Relaxed structures: RbAlF4

The crystal structure of RbAlF4 was changed from P4/mbm to P4/mmm or Pmmn. The composition was held, and the atoms and the lattice relaxed within each structure's symmetry.

RbAlF4 (P4/mbm), relaxed in r2SCAN (VASP):
{"group": "P4/mbm", "cell": {"a": 5.103, "c": 6.29}, "sites": [["Al", "2a", 0, 0, 0], ["F", "4e", 0, 0, 0.2807], ["F", "4g", 0.2053, 0.7053, 0], ["Rb", "2c", 0, 0.5, 0.5]]}

RbAlF4 (P4/mmm), relaxed in r2SCAN (VASP):
{"group": "P4/mmm", "cell": {"a": 3.652, "c": 6.269}, "sites": [["Al", "1d", 0.5, 0.5, 0.5], ["F", "2e", 0, 0.5, 0.5], ["F", "2h", 0.5, 0.5, 0.2183], ["Rb", "1a", 0, 0, 0]]}

RbAlF4 (P4/mmm), relaxed in PBE (Quantum ESPRESSO):
{"group": "P4/mmm", "cell": {"a": 3.721, "c": 6.422}, "sites": [["Al", "1d", 0.5, 0.5, 0.5], ["F", "2e", 0, 0.5, 0.5], ["F", "2h", 0.5, 0.5, 0.2214], ["Rb", "1a", 0, 0, 0]]}

RbAlF4 (Pmmn), relaxed in r2SCAN (VASP):
{"group": "Pmmn", "origin": 2, "cell": {"a": 7.208, "b": 7.222, "c": 6.262}, "sites": [["Al", "4c", 0, 0, 0], ["F", "4e", 0.25, 0.0412, 0.9673], ["F", "4f", 0.0404, 0.75, 0.9815], ["F", "8g", 0.0241, 0.5092, 0.28], ["Rb", "2a", 0.25, 0.25, 0.5178], ["Rb", "2b", 0.25, 0.75, 0.5348]]}

RbAlF4 (Pmmn), relaxed in PBE (Quantum ESPRESSO):
{"group": "Pmmn", "origin": 2, "cell": {"a": 7.394, "b": 7.402, "c": 6.412}, "sites": [["Al", "4c", 0, 0, 0], ["F", "4e", 0.25, 0.0304, 0.9768], ["F", "4f", 0.0301, 0.75, 0.9897], ["F", "8g", 0.0162, 0.5051, 0.278], ["Rb", "2a", 0.25, 0.25, 0.5124], ["Rb", "2b", 0.25, 0.75, 0.5198]]}
